Relaxed structures: CoFe

A uniaxial stress strained CoFe along [111]. Positive strain is tensile. The atoms and the rest of the lattice relaxed, so that the only stress is the imposed one.

CoFe (Pm-3m), -2% uniaxial strain along [111], spin-polarized, relaxed in PBEsol (VASP):
{"group": "R-3m", "cell": {"a": 3.974, "c": 4.748}, "sites": [["Co", "3b", 0, 0, 0.5], ["Fe", "3a", 0, 0, 0]]}

CoFe (Pm-3m), -1% uniaxial strain along [111], spin-polarized, relaxed in PBEsol (VASP):
{"group": "R-3m", "cell": {"a": 3.965, "c": 4.796}, "sites": [["Co", "3b", 0, 0, 0.5], ["Fe", "3a", 0, 0, 0]]}

CoFe (Pm-3m), +2% uniaxial strain along [111], other dimensions held, spin-polarized, relaxed in PBEsol (VASP):
{"group": "R-3m", "cell": {"a": 3.956, "c": 4.942}, "sites": [["Co", "3b", 0, 0, 0.5], ["Fe", "3a", 0, 0, 0]]}
